Relaxed structures: Ga3AlAs4

In Ga3AlAs4, every As atom was replaced by P or Sb. Each began in the structure of Ga3AlAs4, and the atoms and the lattice relaxed within its symmetry.

Ga3AlAs4 (P-4m2), relaxed in PBEsol (VASP):
{"group": "P-4m2", "cell": {"a": 4.012, "c": 11.303}, "sites": [["Al", "1b", 0.5, 0.5, 0], ["As", "2g", 0, 0.5, 0.1252], ["As", "2g", 0, 0.5, 0.6247], ["Ga", "1c", 0.5, 0.5, 0.5], ["Ga", "2e", 0, 0, 0.2505]]}

Ga3AlAs4 (P-4m2), relaxed in LDA (GPAW):
{"group": "P-4m2", "cell": {"a": 3.989, "c": 11.235}, "sites": [["Al", "1b", 0.5, 0.5, 0], ["As", "2g", 0, 0.5, 0.1246], ["As", "2g", 0, 0.5, 0.6249], ["Ga", "1c", 0.5, 0.5, 0.5], ["Ga", "2e", 0, 0, 0.2501]]}

Ga3AlP4 (P-4m2), relaxed in PBEsol (VASP):
{"group": "P-4m2", "cell": {"a": 3.854, "c": 10.874}, "sites": [["Al", "1b", 0.5, 0.5, 0], ["Ga", "1c", 0.5, 0.5, 0.5], ["Ga", "2e", 0, 0, 0.2508], ["P", "2g", 0, 0.5, 0.1257], ["P", "2g", 0, 0.5, 0.6246]]}

Ga3AlP4 (P-4m2), relaxed in LDA (GPAW):
{"group": "P-4m2", "cell": {"a": 3.848, "c": 10.851}, "sites": [["Al", "1b", 0.5, 0.5, 0], ["Ga", "1c", 0.5, 0.5, 0.5], ["Ga", "2e", 0, 0, 0.25], ["P", "2g", 0, 0.5, 0.1243], ["P", "2g", 0, 0.5, 0.625]]}

Ga3AlSb4 (P-4m2), relaxed in PBEsol (VASP):
{"group": "P-4m2", "cell": {"a": 4.339, "c": 12.212}, "sites": [["Al", "1b", 0.5, 0.5, 0], ["Ga", "1c", 0.5, 0.5, 0.5], ["Ga", "2e", 0, 0, 0.2514], ["Sb", "2g", 0, 0.5, 0.1265], ["Sb", "2g", 0, 0.5, 0.6243]]}

Ga3AlSb4 (P-4m2), relaxed in LDA (GPAW):
{"group": "P-4m2", "cell": {"a": 4.291, "c": 12.078}, "sites": [["Al", "1b", 0.5, 0.5, 0], ["Ga", "1c", 0.5, 0.5, 0.5], ["Ga", "2e", 0, 0, 0.2513], ["Sb", "2g", 0, 0.5, 0.1264], ["Sb", "2g", 0, 0.5, 0.6244]]}

Ga3AlP4 (P-4m2), held on the lattice of Ga3AlAs4, relaxed in PBEsol (VASP):
{"group": "P-4m2", "cell": {"a": 4.012, "c": 11.302}, "sites": [["Al", "1b", 0.5, 0.5, 0], ["Ga", "1c", 0.5, 0.5, 0.5], ["Ga", "2e", 0, 0, 0.2504], ["P", "2g", 0, 0.5, 0.1251], ["P", "2g", 0, 0.5, 0.6248]]}

Ga3AlP4 (P-4m2), held on the lattice of Ga3AlAs4, relaxed in LDA (GPAW):
{"group": "P-4m2", "cell": {"a": 3.989, "c": 11.235}, "sites": [["Al", "1b", 0.5, 0.5, 0], ["Ga", "1c", 0.5, 0.5, 0.5], ["Ga", "2e", 0, 0, 0.25], ["P", "2g", 0, 0.5, 0.1243], ["P", "2g", 0, 0.5, 0.625]]}
